Al4NP2As (P3m1)

The starting structure is that of AlN (P6_3mc), with 1/2 of the N replaced by P and 1/4 of the N replaced by As in one ordered arrangement.

How was it computed?
We optimised the atoms and lattice with plane-wave r2SCAN in VASP, keeping the symmetry. We then ran the hybrid HSE06 (VASP) on the result.

Computing times, on virtual CPUs of a shared Intel Xeon server
Method | k-points | One run
r2SCAN (VASP) | 12×12×3 | not given
r2SCAN (GPAW) | 12×12×3 | 3.5 min on 8 CPUs
MS2 (VASP) | 12×12×3 | not given
mBEEF (VASP) | 12×12×3 | not given
PBE0 (VASP) | 7×7×2 | not given
HSE06 (VASP) | 12×12×4 | not given
One run is the wall time to compute the 8-atom cell from scratch, at fixed geometry with those k-points, plus any analysis of its bands, orbitals and charges, which differs between methods. HSE06 (VASP) takes its exact exchange from every second k-point along each axis.

A machine-learned potential finds that this structure, once disturbed, distorts and gains at least 50 meV per atom. The formation energy's elemental references include orthorhombic P.

Where are the atoms?
The crystal is trigonal (P3m1). Its primitive cell in JSON:
{"lattice_angstrom": [[3.7217, 0.0, 0.0], [-1.8609, 3.2231, 0.0], [0.0, 0.0, 12.2056]], "species": ["N", "Al", "Al", "Al", "Al", "P", "P", "As"], "fractional": [[0.6667, 0.3333, 0.933], [0.6667, 0.3333, 0.2481], [0.3333, 0.6667, 0.5122], [0.6667, 0.3333, 0.7794], [0.3333, 0.6667, 0.9694], [0.6667, 0.3333, 0.4422], [0.3333, 0.6667, 0.7065], [0.3333, 0.6667, 0.1691]]}

What does the calculation predict?
Method | Band gap (eV) | Formation energy (eV/atom) | Volume per atom (Å³)
r2SCAN | 0.29 | −0.661 | 18.30
HSE06 | 0.59 | n/a | n/a

The r2SCAN gap is so narrow that the bands may be crossed or inverted. PBE0 typically makes a semiconductor's gap 0.5 eV too wide. The hybrid PBE0 in the program VASP disagrees on the band gap, giving 1.24 eV. Local-orbital vdW-DF-cx in the program SIESTA disagrees on the band gap, giving 0.00 eV. LMBJ in the program VASP has no result, as it failed a test of convergence. RPA@r2SCAN in the program VASP has no result, as it didn't converge within the allowed steps.

What is known of its stability?
At 0 K, the machine-learned potential PET-MAD-S 1.6 finds it unstable, with imaginary vibration in a supercell of 32 atoms (down to 30i cm⁻¹).